Relaxed structures: Ca2Al3As3

One point defect at a time was put into Ca2Al3As3: Ca vacancy (next to 8 Al and 4 As); Al vacancy (10-fold site). The perfect cell has 32 atoms. Its lattice was held, and the atoms relaxed.

A neutral Ca vacancy (next to 8 Al and 4 As) in Ca2Al3As3 (P4mm), 32-atom cell, relaxed in PBEsol:
{"group": "I4mm", "cell": {"a": 8.315, "c": 18.5}, "sites": [["Al", "8c", 0.2267, 0.2267, 0.7505], ["Al", "8d", 0, 0.2454, 0.8664], ["Al", "8d", 0, 0.2572, 0.3689], ["As", "8c", 0.2489, 0.2489, 0.9622], ["As", "8d", 0, 0.2321, 0.644], ["As", "8d", 0, 0.2373, 0.1394], ["Ca", "2a", 0, 0, 0.0173], ["Ca", "2a", 0, 0, 0.2525], ["Ca", "2a", 0, 0, 0.5172], ["Ca", "4b", 0, 0.5, 0.0244], ["Ca", "4b", 0, 0.5, 0.2446]]}

A neutral Al vacancy (10-fold site) in Ca2Al3As3 (P4mm), 32-atom cell, relaxed in PBEsol:
{"group": "Imm2", "cell": {"a": 8.315, "b": 8.315, "c": 18.5}, "sites": [["Al", "2a", 0, 0, 0.6217], ["Al", "2b", 0, 0.5, 0.1214], ["Al", "2b", 0, 0.5, 0.623], ["Al", "4d", 0, 0.2527, 0.5104], ["Al", "4d", 0, 0.2558, 0.971], ["Al", "8e", 0.2442, 0.2508, 0.1228], ["As", "2a", 0, 0, 0.3916], ["As", "2a", 0, 0, 0.8878], ["As", "2b", 0, 0.5, 0.3952], ["As", "2b", 0, 0.5, 0.8836], ["As", "4d", 0, 0.2454, 0.7143], ["As", "4d", 0, 0.2545, 0.2117], ["As", "8e", 0.2262, 0.2508, 0.3907], ["Ca", "4c", 0.24, 0.5, 0.2728], ["Ca", "4c", 0.2404, 0, 0.2683], ["Ca", "4c", 0.2424, 0, 0.003], ["Ca", "4c", 0.2481, 0.5, 0]]}
